Relaxed structures: NiMnSb

In NiMnSb, every Mn atom was replaced by Ti or Fe. Each began in the structure of NiMnSb, and the atoms and the lattice relaxed within its symmetry.

NiMnSb (F-43m), spin-polarized, relaxed in AM05 (VASP):
{"group": "F-43m", "cell": {"a": 5.813}, "sites": [["Mn", "4d", 0.25, 0.25, 0.75], ["Ni", "4a", 0, 0, 0], ["Sb", "4c", 0.25, 0.25, 0.25]]}

NiMnSb (F-43m), spin-polarized, relaxed in LDA (CP2K):
{"group": "F-43m", "cell": {"a": 5.772}, "sites": [["Mn", "4d", 0.25, 0.25, 0.75], ["Ni", "4a", 0, 0, 0], ["Sb", "4c", 0.25, 0.25, 0.25]]}

NiTiSb (F-43m), relaxed in AM05 (VASP):
{"group": "F-43m", "cell": {"a": 5.867}, "sites": [["Ni", "4a", 0, 0, 0], ["Sb", "4c", 0.25, 0.25, 0.25], ["Ti", "4d", 0.25, 0.25, 0.75]]}

NiFeSb (F-43m), spin-polarized, not the ground state, relaxed in AM05 (VASP):
{"group": "F-43m", "cell": {"a": 5.755}, "sites": [["Fe", "4d", 0.25, 0.25, 0.75], ["Ni", "4a", 0, 0, 0], ["Sb", "4c", 0.25, 0.25, 0.25]]}

NiFeSb (F-43m), spin-polarized, not the ground state, relaxed in r2SCAN (our DFT code):
{"group": "F-43m", "cell": {"a": 5.843}, "sites": [["Fe", "4d", 0.25, 0.25, 0.75], ["Ni", "4a", 0, 0, 0], ["Sb", "4c", 0.25, 0.25, 0.25]]}

NiFeSb (F-43m), spin-polarized, not the ground state, relaxed in LDA (CP2K):
{"group": "F-43m", "cell": {"a": 5.723}, "sites": [["Fe", "4d", 0.25, 0.25, 0.75], ["Ni", "4a", 0, 0, 0], ["Sb", "4c", 0.25, 0.25, 0.25]]}

NiTiSb (F-43m), held on the lattice of NiMnSb, spin-polarized, relaxed in AM05 (VASP):
{"group": "F-43m", "cell": {"a": 5.813}, "sites": [["Ni", "4a", 0, 0, 0], ["Sb", "4c", 0.25, 0.25, 0.25], ["Ti", "4d", 0.25, 0.25, 0.75]]}
